TiNbCN (Cm)

The starting structure is that of TiN (Fm-3m), with 1/2 of the N replaced by C and 1/2 of the Ti replaced by Nb in one ordered arrangement.

The geometry is from r2SCAN (VASP, 520 eV cutoff) under symmetry constraints. Values from PBEsol (VASP) and the machine-learned potential PET-MAD-S 1.6 follow a separate relaxation.

Computing times, on virtual CPUs of a shared server
Method | k-points | One run
r2SCAN (VASP) | 10×5×10 | not given
r2SCAN (GPAW) | 10×5×10 | 36 min on 8 CPUs
PBEsol (VASP) | 10×5×10 | not given
PET-MAD-S 1.6 | n/a | under 1 s on 1 CPU
One run is the wall time to compute the 12-atom cell from scratch, at fixed geometry with those k-points, plus any analysis of its bands, orbitals and charges, which differs between methods.

The density of states is a broadened average over interpolated bands, and can be 20% or more from the value at the Fermi level itself. The formation energy's elemental references include diamond-cubic C.

The crystal is monoclinic (Cm). Its primitive cell in fractional coordinates:
a, b, c = 3.083, 6.191, 6.923 Å; α, β, γ = 103.11°, 102.86°, 90°
C 0.498 0.2558 0.996
C 0.1696 0.079 0.3392
C 0.5017 0.7433 0.0034
N 0.1666 0.5881 0.3331
N 0.8348 0.4129 0.6696
N 0.8298 0.9206 0.6595
Ti 0.6624 0.8383 0.3247
Ti 0.0007 0.5001 0.0014
Ti 0.3345 0.1658 0.6691
Nb 0.0006 0.0007 0.0013
Nb 0.3384 0.6714 0.6768
Nb 0.6629 0.3242 0.3258

Property | r2SCAN | PBEsol | PET-MAD-S 1.6
Formation energy (eV/atom) | −1.267 | −1.223 | −1.258
Volume per atom (Å³) | 10.44 | 10.20 | 10.49
Bulk modulus (GPa) | n/a | n/a | 253
Density of states within 0.4 eV of E_F (states/eV per atom) | 0.33 | 0.34 | n/a

It has no band gap in r2SCAN, and the states at the Fermi level are mainly Nb d and Ti d.

At 0 K, PET-MAD-S 1.6 finds it unstable, with imaginary vibration in a supercell of 24 atoms (down to 95i cm⁻¹).